Relaxed structures: TaTi2VSi4

Hydrostatic pressure was applied to TaTi2VSi4. The atoms and the lattice relaxed at each pressure.

TaTi2VSi4 (Pmm2), at 4 GPa, relaxed in PBEsol (GPAW):
{"group": "Pmm2", "cell": {"a": 3.453, "b": 7.487, "c": 4.295}, "sites": [["Si", "2g", 0, 0.2539, 0.5508], ["Si", "2h", 0.5, 0.2465, 0.0508], ["Ta", "1c", 0.5, 0, 0.5507], ["Ti", "1b", 0, 0.5, 0.0507], ["Ti", "1d", 0.5, 0.5, 0.5507], ["V", "1a", 0, 0, 0.0507]]}

TaTi2VSi4 (started in Pmm2), at 8 GPa, relaxed in PBEsol (GPAW):
{"group": "Pmmm", "cell": {"a": 3.431, "b": 4.244, "c": 7.457}, "sites": [["Si", "2q", 0, 0, 0.254], ["Si", "2t", 0.5, 0.5, 0.2469], ["Ta", "1b", 0.5, 0, 0], ["Ti", "1d", 0.5, 0, 0.5], ["Ti", "1g", 0, 0.5, 0.5], ["V", "1e", 0, 0.5, 0]]}

TaTi2VSi4 (Pmm2), at 12 GPa, relaxed in PBEsol (GPAW):
{"group": "Pmm2", "cell": {"a": 3.412, "b": 7.432, "c": 4.195}, "sites": [["Si", "2g", 0, 0.2541, 0.5519], ["Si", "2h", 0.5, 0.2473, 0.0512], ["Ta", "1c", 0.5, 0, 0.5497], ["Ti", "1b", 0, 0.5, 0.0504], ["Ti", "1d", 0.5, 0.5, 0.5501], ["V", "1a", 0, 0, 0.0497]]}

TaTi2VSi4 (Pmm2), at 16 GPa, relaxed in PBEsol (GPAW):
{"group": "Pmm2", "cell": {"a": 3.392, "b": 7.413, "c": 4.15}, "sites": [["Si", "2g", 0, 0.2543, 0.5504], ["Si", "2h", 0.5, 0.2477, 0.0507], ["Ta", "1c", 0.5, 0, 0.551], ["Ti", "1b", 0, 0.5, 0.0508], ["Ti", "1d", 0.5, 0.5, 0.5509], ["V", "1a", 0, 0, 0.051]]}
